Relaxed structures: In3GaS4Te2

Hydrostatic pressure was applied to In3GaS4Te2. The atoms and the lattice relaxed at each pressure.

In3GaS4Te2 (Cm), relaxed in r2SCAN (VASP):
{"group": "Cm", "cell": {"a": 13.705, "b": 4.022, "c": 11.896, "beta": 115.25}, "sites": [["Ga", "2a", 0.1505, 0, 0.0761], ["In", "2a", 0.1647, 0, 0.5871], ["In", "2a", 0.3204, 0.5, 0.4017], ["In", "2a", 0.3495, 0.5, 0.9161], ["S", "2a", 0.0147, 0, 0.8891], ["S", "2a", 0.1537, 0.5, 0.1929], ["S", "2a", 0.1785, 0.5, 0.7206], ["S", "2a", 0.3252, 0, 0.5335], ["Te", "2a", 0.3429, 0, 0.0743], ["Te", "2a", 0.5, 0.5, 0.3587]]}

In3GaS4Te2 (Cm), relaxed in PBEsol (VASP):
{"group": "Cm", "cell": {"a": 13.464, "b": 3.974, "c": 11.721, "beta": 114.99}, "sites": [["Ga", "2a", 0.15, 0, 0.0763], ["In", "2a", 0.165, 0, 0.5871], ["In", "2a", 0.3197, 0.5, 0.4], ["In", "2a", 0.3491, 0.5, 0.9152], ["S", "2a", 0.0157, 0, 0.8846], ["S", "2a", 0.1482, 0.5, 0.1938], ["S", "2a", 0.1729, 0.5, 0.7218], ["S", "2a", 0.3305, 0, 0.5377], ["Te", "2a", 0.0011, 0, 0.3528], ["Te", "2a", 0.3478, 0, 0.0807]]}

In3GaS4Te2 (Cm), at 1.5 GPa, relaxed in r2SCAN (VASP):
{"group": "Cm", "cell": {"a": 13.364, "b": 3.974, "c": 11.565, "beta": 114.5}, "sites": [["Ga", "2a", 0.1501, 0, 0.0729], ["In", "2a", 0.1623, 0, 0.5902], ["In", "2a", 0.3204, 0.5, 0.4032], ["In", "2a", 0.35, 0.5, 0.9121], ["S", "2a", 0.0167, 0, 0.8795], ["S", "2a", 0.1503, 0.5, 0.1924], ["S", "2a", 0.17, 0.5, 0.725], ["S", "2a", 0.3305, 0, 0.5425], ["Te", "2a", 0.0021, 0, 0.3552], ["Te", "2a", 0.3476, 0, 0.077]]}

In3GaS4Te2 (Cm), at 1.5 GPa, relaxed in PBEsol (VASP):
{"group": "Cm", "cell": {"a": 13.119, "b": 3.923, "c": 11.404, "beta": 114.27}, "sites": [["Ga", "2a", 0.1501, 0, 0.0722], ["In", "2a", 0.1626, 0, 0.5912], ["In", "2a", 0.3193, 0.5, 0.4021], ["In", "2a", 0.3495, 0.5, 0.9103], ["S", "2a", 0.0176, 0, 0.8742], ["S", "2a", 0.1452, 0.5, 0.1927], ["S", "2a", 0.1636, 0.5, 0.7269], ["S", "2a", 0.3357, 0, 0.5473], ["Te", "2a", 0.0035, 0, 0.3504], ["Te", "2a", 0.353, 0, 0.0828]]}

In3GaS4Te2 (Cm), at 3 GPa, relaxed in r2SCAN (VASP):
{"group": "Cm", "cell": {"a": 13.128, "b": 3.933, "c": 11.348, "beta": 114.16}, "sites": [["Ga", "2a", 0.1501, 0, 0.0705], ["In", "2a", 0.1612, 0, 0.5925], ["In", "2a", 0.3205, 0.5, 0.4047], ["In", "2a", 0.3498, 0.5, 0.9089], ["S", "2a", 0.0174, 0, 0.8729], ["S", "2a", 0.1483, 0.5, 0.1919], ["S", "2a", 0.1638, 0.5, 0.7277], ["S", "2a", 0.3347, 0, 0.5493], ["Te", "2a", 0.0035, 0, 0.353], ["Te", "2a", 0.3508, 0, 0.0786]]}

In3GaS4Te2 (Cm), at 3 GPa, relaxed in PBEsol (VASP):
{"group": "Cm", "cell": {"a": 12.887, "b": 3.881, "c": 11.209, "beta": 114.07}, "sites": [["Ga", "2a", 0.3506, 0.5, 0.9301], ["In", "2a", 0.1521, 0, 0.0934], ["In", "2a", 0.1796, 0, 0.5955], ["In", "2a", 0.3375, 0.5, 0.4066], ["S", "2a", 0.1587, 0.5, 0.445], ["S", "2a", 0.3434, 0, 0.2715], ["S", "2a", 0.3564, 0, 0.8074], ["S", "2a", 0.4826, 0.5, 0.1324], ["Te", "2a", 0.1447, 0.5, 0.9165], ["Te", "2a", 0.4945, 0.5, 0.6516]]}

In3GaS4Te2 (Cm), at 4.5 GPa, relaxed in r2SCAN (VASP):
{"group": "Cm", "cell": {"a": 12.947, "b": 3.896, "c": 11.202, "beta": 114.07}, "sites": [["Ga", "2a", 0.1496, 0, 0.0691], ["In", "2a", 0.1613, 0, 0.5937], ["In", "2a", 0.3214, 0.5, 0.4064], ["In", "2a", 0.3484, 0.5, 0.9063], ["S", "2a", 0.017, 0, 0.8683], ["S", "2a", 0.147, 0.5, 0.192], ["S", "2a", 0.1586, 0.5, 0.7285], ["S", "2a", 0.3391, 0, 0.5551], ["Te", "2a", 0.0049, 0, 0.3511], ["Te", "2a", 0.3525, 0, 0.0795]]}

In3GaS4Te2 (Cm), at 4.5 GPa, relaxed in PBEsol (VASP):
{"group": "Cm", "cell": {"a": 12.715, "b": 3.843, "c": 11.07, "beta": 114.02}, "sites": [["Ga", "2a", 0.1485, 0, 0.068], ["In", "2a", 0.1633, 0, 0.5951], ["In", "2a", 0.3217, 0.5, 0.4064], ["In", "2a", 0.3461, 0.5, 0.9038], ["S", "2a", 0.0165, 0, 0.8627], ["S", "2a", 0.1426, 0.5, 0.1927], ["S", "2a", 0.1511, 0.5, 0.7289], ["S", "2a", 0.3461, 0, 0.5612], ["Te", "2a", 0.0074, 0, 0.347], ["Te", "2a", 0.3567, 0, 0.0842]]}

In3GaS4Te2 (Cm), at 6 GPa, relaxed in r2SCAN (VASP):
{"group": "Cm", "cell": {"a": 12.797, "b": 3.863, "c": 11.089, "beta": 114.04}, "sites": [["Ga", "2a", 0.1492, 0, 0.0681], ["In", "2a", 0.1617, 0, 0.5947], ["In", "2a", 0.3223, 0.5, 0.4077], ["In", "2a", 0.347, 0.5, 0.9041], ["S", "2a", 0.0166, 0, 0.8649], ["S", "2a", 0.1461, 0.5, 0.1922], ["S", "2a", 0.1544, 0.5, 0.7287], ["S", "2a", 0.3428, 0, 0.5597], ["Te", "2a", 0.0061, 0, 0.3496], ["Te", "2a", 0.3538, 0, 0.0803]]}

In3GaS4Te2 (Cm), at 6 GPa, relaxed in PBEsol (VASP):
{"group": "Cm", "cell": {"a": 12.577, "b": 3.808, "c": 10.964, "beta": 114.04}, "sites": [["Ga", "2a", 0.3523, 0.5, 0.9337], ["In", "2a", 0.1555, 0, 0.0982], ["In", "2a", 0.1774, 0, 0.5923], ["In", "2a", 0.3355, 0.5, 0.4033], ["S", "2a", 0.1498, 0.5, 0.4341], ["S", "2a", 0.3532, 0, 0.2708], ["S", "2a", 0.3583, 0, 0.8076], ["S", "2a", 0.4847, 0.5, 0.1414], ["Te", "2a", 0.1423, 0.5, 0.9149], ["Te", "2a", 0.4909, 0.5, 0.6537]]}
